Monoclinic Hf3NbC2N2 from first principles

The starting structure is that of HfN (Fm-3m), with 1/2 of the N replaced by C and 1/4 of the Hf replaced by Nb in one ordered arrangement.

How was it computed?
We optimised the atoms and lattice with plane-wave PBE in VASP, keeping the symmetry. For comparison we relaxed it with the machine-learned potential PET-MAD-S 1.6.

Computing times, on virtual CPUs of a shared server
Method | k-points | One run
PBE (VASP) | 12×12×7 | 2.7 min on 12 CPUs
PET-MAD-S 1.6 | n/a | under 1 s on 1 CPU
One run is the wall time to compute the 8-atom cell from scratch, at fixed geometry with those k-points, plus any analysis of its bands, orbitals and charges, which differs between methods.

The density of states is a broadened average over interpolated bands, and can be 20% or more from the value at the Fermi level itself. The formation energy's elemental references include diamond-cubic C.

Where are the atoms?
The crystal is monoclinic (Cm). Its primitive cell in JSON:
{"lattice_angstrom": [[-0.9273, -1.6101, -5.2758], [-0.9273, 1.6101, -5.2758], [5.578, 0.0, -0.0002]], "species": ["C", "C", "N", "N", "Nb", "Hf", "Hf", "Hf"], "fractional": [[0.8763, 0.8763, 0.6229], [0.3758, 0.3758, 0.1275], [0.1255, 0.1255, 0.3743], [0.6245, 0.6245, 0.8759], [0.4925, 0.4925, 0.4959], [0.0006, 0.0006, 0.0008], [0.7518, 0.7518, 0.2532], [0.253, 0.253, 0.7495]]}

What does the calculation predict?
Property | Method and value
Formation energy (eV/atom) | PBE gives −1.299, PET-MAD-S 1.6 gives −1.455
Volume per atom (Å³) | PBE gives 11.85, PET-MAD-S 1.6 gives 11.84
Bulk modulus (GPa) | PET-MAD-S 1.6 gives 224
Density of states at E_F (states/eV per atom) | PBE gives 0.31

It has no band gap in PBE, and the states at the Fermi level are mainly Hf d and Nb d.

What is known of its stability?
At 0 K, PET-MAD-S 1.6 finds no imaginary vibration in a supercell of 64 atoms.